Monoclinic Ba2V3O9 from first principles

The starting structure is Materials Project mp-32531.

VASP relaxed the atoms and the lattice in PBE+U, with PBE PAW potentials (O, V_pv, Ba_sv_GW), a 520 eV cutoff, Gaussian smearing of 0.05 eV, U = 3.25 eV on V d and 3×4×3 k-points along the computed cell's own vectors. r2SCAN was run once at that geometry, with no U, from the same starting spins. The spins are collinear and spin–orbit coupling is left out, so no moment has an orbital part. An atom's moment is the part within a sphere round it, so the atoms' moments needn't add up to the cell's. In a test, such moments on V to Ni lay typically 0.2 to 0.4 μB from measured ordered moments. In a test, a search of spin orders like the one below ended with antiparallel spins for three in four known antiferromagnets, and with parallel ones for seven in eight ferromagnets.

Computing times, on virtual CPUs of a shared Intel Xeon server
Method | k-points | Work | Runs | Total CPU time
PBE+U (VASP) | 3×4×3 | 1 cell of 28 atoms, relaxed | 11 | 10 h
r2SCAN (VASP) | 3×4×3 | 1 cell of 28 atoms, fixed geometry | 1 | 2.2 h
A total includes any relaxation, mostly from another method's geometry, and further runs for band edges, spin states, other properties or references, whose cells and meshes can differ.

The PBE+U formation energy is against the pure elements, each relaxed by the same method but with no U on V. It includes the fitted corrections of Wang et al. (2021) that the Materials Project uses: −0.687 eV for each O and −1.700 eV for each V. In a test on known compounds, such values lay typically 0.05 eV per atom from measured enthalpies, and over 0.18 in one case of ten. It doesn't show whether the crystal is stable against other compounds.

The crystal is monoclinic (P21). Its 28-atom cell in POSCAR format:
Ba2V3O9
1.0
8.6385 0 -0.0018
0 5.9132 0
-3.9551 0 8.6205
O V Ba
18 6 4
Direct
0.6759 0.7475 0.5875
0.0125 0.0107 0.2008
0.9875 0.5107 0.7992
0.9802 0.9731 0.83
0.3516 0.747 0.4223
0.0198 0.4731 0.17
0.3241 0.2475 0.4125
0.5315 0.4952 0.3031
0.6406 0.2666 0.1034
0.0015 0.8062 0.5713
0.6484 0.247 0.5777
0.9985 0.3062 0.4287
0.461 0.4977 0.6972
0.2961 0.2418 0.0475
0.539 0.9977 0.3028
0.3594 0.7666 0.8966
0.7039 0.7418 0.9525
0.4685 0.9952 0.6969
0.5135 0.0123 0.5049
0.4865 0.5123 0.4951
0.5007 0.2478 0.1868
0.089 0.2558 0.3035
0.4993 0.7478 0.8132
0.911 0.7558 0.6965
0.7873 0.2547 0.907
0.2127 0.7547 0.093
0.1927 0.2144 0.7312
0.8073 0.7144 0.2688

Spin moments in μB, in the same order of atoms:
PBE+U: 0.00 0.00 0.00 0.00 −0.08 0.00 0.00 0.00 0.00 0.00 −0.08 0.00 0.00 0.00 0.00 0.00 0.00 0.00 1.02 1.02 0.02 0.01 0.02 0.01 0.00 0.00 0.00 0.00
r2SCAN: 0.01 0.00 0.00 0.00 −0.10 0.00 0.01 0.00 0.00 0.00 −0.10 0.00 0.00 0.00 0.00 0.00 0.00 0.00 0.99 0.99 0.03 0.01 0.03 0.01 0.00 0.00 0.00 0.00

Property | Method and value
Net spin moment of the 28-atom cell | PBE+U gives 2.00 μB, r2SCAN gives 2.00 μB
Formation energy | PBE+U gives −2.842 eV/atom
Volume | PBE+U gives 15.73 Å³ per atom

In PBE+U the state given has parallel spins, and a gap at the computed k-points. Its spins started with sizes of 3 μB on V. The crystal was first relaxed from a start with parallel spins, and one other pattern of signs was then tried at that geometry. The first state is the one given. The other had antiparallel spins that cancel, and lay within 1 meV per atom of V of it, above or below. So small a difference leaves the true order open. The relaxation kept the symmetry of the atoms and their starting spins. Any distortions of under 0.02 Å were then averaged out.